Relaxed structures: WSeTe

Sheets with different numbers of (0001) layers were taken from layered WSeTe, stacked as in the bulk. Each sheet stands free in vacuum, and its atoms and in-plane lattice relaxed.

WSeTe (P63mc), relaxed in rVV10:
{"group": "P6_3mc", "cell": {"a": 3.473, "c": 13.691}, "sites": [["Se", "2b", "1/3", "2/3", 0.8759], ["Te", "2b", "1/3", "2/3", 0.6179], ["W", "2b", "1/3", "2/3", 0.2562]]}

A sheet of WSeTe (P63mc), 1 layer, relaxed in rVV10:
3
Lattice="3.4685 0 0 -1.7342 3.0038 0 0 0 16.5326" pbc="T T F"
Te 0 2.003 6.501
W 1.734 1.001 8.391
Se 0 2.003 10.033

A sheet of WSeTe (P63mc), 2 layers, relaxed in rVV10:
6
Lattice="3.4704 0 0 -1.7352 3.0055 0 0 0 23.3783" pbc="T T F"
Te 0 2.004 6.49
W 1.735 1.002 8.378
Se 0 2.004 10.022
Te 1.735 1.002 13.358
W 0 2.004 15.249
Se 1.735 1.002 16.89

A sheet of WSeTe (P63mc), 3 layers, relaxed in rVV10:
9
Lattice="3.4714 0 0 -1.7357 3.0063 0 0 0 30.224" pbc="T T F"
Te 0 2.004 6.481
W 1.736 1.002 8.37
Se 0 2.004 10.013
Te 1.736 1.002 13.346
W 0 2.004 15.236
Se 1.736 1.002 16.879
Te 0 2.004 20.213
W 1.736 1.002 22.104
Se 0 2.004 23.745
